Relaxed structures: GeSiO4

Films of GeSiO4 with (010) faces were cut to different thicknesses. Each has the bulk's composition, and bare surfaces. Indices refer to the conventional cell of the ordered crystal (P21/c). On the tetragonal axes of the simpler crystal in which Si and Ge aren't told apart, (010) is of the type {100}. The in-plane lattice was held at the bulk's, and all atoms relaxed.

The (010) surface of GeSiO4 (P21/c), 4.3 Å film, relaxed in PBEsol (Quantum ESPRESSO):
12
Lattice="5.1193 -0.0038 0 -2.0817 4.6777 0 0 0 16.9074" pbc="T T F"
O 1.721 3.986 6.445
O 0.105 1.48 6.48
Ge 1.339 2.467 7.34
Si 4.954 0.092 7.44
O 3.116 3.049 8.021
O 1.479 0.607 8.123
O 4.039 0.605 8.784
O 0.556 3.051 8.886
Si 2.395 0.094 9.467
Ge 3.898 2.465 9.567
O 2.664 1.478 10.428
O -0.839 3.988 10.462

The (010) surface of GeSiO4 (P21/c), 6.5 Å film, relaxed in PBEsol (Quantum ESPRESSO):
18
Lattice="5.1193 -0.0038 0 -2.0817 4.6777 0 0 0 19.0665" pbc="T T F"
O 1.828 3.909 6.434
O 0.2 1.419 6.468
Ge 1.443 2.39 7.338
Si 5.045 0.037 7.435
O 3.15 3.026 8.083
O 1.53 0.576 8.173
O 4.023 0.625 8.699
O 0.527 3.065 8.801
Si 2.56 -0.002 9.533
Ge -1.041 2.339 9.533
O 2.511 1.608 10.266
O -0.985 4.049 10.368
O 1.508 4.098 10.893
O -0.113 1.648 10.983
Si -2.008 4.637 11.631
Ge 1.594 2.284 11.728
O 1.209 0.765 12.633
O 2.838 3.255 12.598

The (010) surface of GeSiO4 (P21/c), 8.6 Å film, relaxed in PBEsol (Quantum ESPRESSO):
24
Lattice="5.1193 -0.0038 0 -2.0817 4.6777 0 0 0 21.2256" pbc="T T F"
O 1.783 3.941 6.427
O 0.159 1.447 6.46
Ge 1.399 2.422 7.329
Si 4.996 0.071 7.433
O 3.097 3.061 8.086
O 1.479 0.609 8.175
O 3.972 0.664 8.69
O 0.48 3.09 8.79
Si 2.507 0.025 9.518
Ge 4.027 2.377 9.538
O 2.516 1.602 10.299
O -0.989 4.055 10.392
O 1.571 4.053 10.834
O -0.044 1.604 10.926
Si 5.067 0.023 11.707
Ge 1.467 2.378 11.688
O 3.04 3.088 12.435
O 1.413 0.666 12.536
O 4.038 0.607 13.051
O 0.537 3.063 13.14
Si 2.436 0.072 13.792
Ge 3.959 2.42 13.897
O 2.719 1.445 14.766
O -0.776 3.943 14.799
